Monoclinic SrY4Pt4 from first principles

This crystal was derived from Ca5Pt4 (C2/m) by replacing Ca by Y, then replacing 20% of the Y by Sr in an ordered pattern.

VASP relaxed the cell in r2SCAN, with PBE PAW potentials (Sr_sv, Y_sv, Pt), a 450 eV cutoff, Gaussian smearing of 0.1 eV. A copy was also relaxed with PBEsol (GPAW) and the machine-learned potential PET-OMAD-S.

Computing times, on virtual CPUs of a shared Intel Xeon server
Method | k-points | One run
r2SCAN (VASP) | 9×9×3 | not given
r2SCAN (GPAW) | 9×9×3 | 7.9 min on 8 CPUs
PBEsol (GPAW) | 9×9×3 | 2.7 min on 8 CPUs
PET-OMAD-S | n/a | under 1 s on 1 CPU
One run is the wall time to compute the 9-atom cell from scratch, at fixed geometry with those k-points, plus any analysis of its bands, orbitals and charges, which differs between methods.

The density of states is a broadened average over interpolated bands, and can be 20% or more from the value at the Fermi level itself.

data_SrY4Pt4
_symmetry_space_group_name_H-M 'C2/m'
_symmetry_Int_Tables_number 12
_cell_length_a 10.308
_cell_length_b 3.815
_cell_length_c 12.077
_cell_angle_alpha 90
_cell_angle_beta 103.55
_cell_angle_gamma 90
loop_
_atom_site_label
_atom_site_fract_x
_atom_site_fract_y
_atom_site_fract_z
Sr1 0 0 0
Y1 0.1112 0 0.403
Y2 0.2077 0 0.777
Pt1 0.3867 0 0.4042
Pt2 0.51 0 0.2124

Property | r2SCAN | PBEsol | PET-OMAD-S
Formation energy (eV/atom) | −1.152 | −1.001 | −1.008
Volume per atom (Å³) | 25.65 | 24.78 | 24.81
Bulk modulus (GPa) | n/a | n/a | 63
Density of states within 0.4 eV of E_F (states/eV per atom) | 0.66 | 0.68 | n/a

It has no band gap in r2SCAN, and the states at the Fermi level are mainly Y d and Pt p.

At 0 K, PET-OMAD-S finds no imaginary vibration in a supercell of 36 atoms.